Crystal record: CuInTe2 (P3m1)

The starting structure is that of CdTe (P6_3mc), with Cd replaced by equal parts of Cu and In in one ordered arrangement.

Method
The geometry is from PBE (VASP, 500 eV cutoff) under symmetry constraints. Values from the machine-learned potential PET-MAD-S 1.6 follow a separate relaxation.

Computing times, on virtual CPUs of a shared server
Method | k-points | One run
PBE (VASP) | 8×8×4 | 54 s on 1 CPU
HSE06 (VASP) | 4×4×2 | 4.1 min on 1 CPU
PET-MAD-S 1.6 | n/a | under 1 s on 1 CPU
One run is the wall time to compute the 4-atom cell from scratch, at fixed geometry with those k-points, plus any analysis of its bands, orbitals and charges, which differs between methods.

Structure
The crystal is trigonal (P3m1). Its primitive cell in POSCAR format:
CuInTe2
1.0
4.4312 0 0
-2.2156 3.8376 0
0 0 7.3538
Cu In Te
1 1 2
Direct
0.6667 0.3333 0.4725
0.3333 0.6667 0.0293
0.3333 0.6667 0.4067
0.6667 0.3333 0.8415

In has 4 Te at 2.78 to 2.91 Å; Cu has 4 Te at 2.60 to 2.71 Å.

Properties
Formation energy (eV/atom): PBE gives −0.223, PET-MAD-S 1.6 gives −0.319
Volume per atom (Å³): PBE gives 31.26, PET-MAD-S 1.6 gives 30.23
Bulk modulus (GPa): PBE gives 40, PET-MAD-S 1.6 gives 45
Highest TO phonon at Γ (cm⁻¹): PBE gives 181, PET-MAD-S 1.6 gives 195

It has no band gap in PBE.

Experiment
A sample of this composition has been made, with a cell that fits I-42d (quoted by Xiong et al., 2025).

Stability
At 0 K, PBE finds no imaginary vibration at the zone centre.